Relaxed structures: InGaAlP3

In InGaAlP3, one Ga atom in 4 was replaced by Si, Zn or Sn. All runs used one cell of 24 atoms, in which the atoms and the lattice relaxed.

Si substituting for Ga in InGaAlP3 (P3m1), 1 in 4, spin-polarized, relaxed in PBE (VASP):
{"group": "P3m1", "cell": {"a": 8.012, "c": 9.715}, "sites": [["Al", "1c", "2/3", "1/3", 0.3305], ["Al", "3d", 0.1673, 0.3346, 0.3217], ["Ga", "3d", 0.0042, 0.5021, 0.0071], ["In", "1b", "1/3", "2/3", 0.6636], ["In", "3d", 0.3294, 0.1647, 0.67], ["P", "1a", 0, 0, 0.2418], ["P", "1b", "1/3", "2/3", 0.9282], ["P", "1c", "2/3", "1/3", 0.5754], ["P", "3d", 0.1657, 0.3314, 0.565], ["P", "3d", 0.3221, 0.1611, 0.9353], ["P", "3d", 0.5006, 0.0011, 0.2526], ["Si", "1a", 0, 0, 0.0054]]}

Zn substituting for Ga in InGaAlP3 (P3m1), 1 in 4, relaxed in PBE (VASP):
{"group": "P3m1", "cell": {"a": 7.961, "c": 9.854}, "sites": [["Al", "1c", "2/3", "1/3", 0.3229], ["Al", "3d", 0.1652, 0.3304, 0.3252], ["Ga", "3d", 0.5022, 0.0044, 0.0052], ["In", "1b", "1/3", "2/3", 0.6727], ["In", "3d", 0.3347, 0.1673, 0.6728], ["P", "1a", 0, 0, 0.2511], ["P", "1b", "1/3", "2/3", 0.9314], ["P", "1c", "2/3", "1/3", 0.5639], ["P", "3d", 0.0006, 0.5003, 0.2494], ["P", "3d", 0.1669, 0.3338, 0.567], ["P", "3d", 0.3314, 0.1657, 0.93], ["Zn", "1a", 0, 0, 0.0091]]}

Sn substituting for Ga in InGaAlP3 (P3m1), 1 in 4, relaxed in PBE (VASP):
{"group": "P3m1", "cell": {"a": 8.074, "c": 9.858}, "sites": [["Al", "1c", "2/3", "1/3", 0.3238], ["Al", "3d", 0.1691, 0.3382, 0.3285], ["Ga", "3d", 0.0049, 0.5024, 0.0092], ["In", "1b", "1/3", "2/3", 0.6705], ["In", "3d", 0.335, 0.1675, 0.663], ["P", "1a", 0, 0, 0.2643], ["P", "1b", "1/3", "2/3", 0.9313], ["P", "1c", "2/3", "1/3", 0.5636], ["P", "3d", 0.0002, 0.5001, 0.2523], ["P", "3d", 0.1676, 0.3353, 0.5689], ["P", "3d", 0.3516, 0.1758, 0.9255], ["Sn", "1a", 0, 0, 0.0042]]}
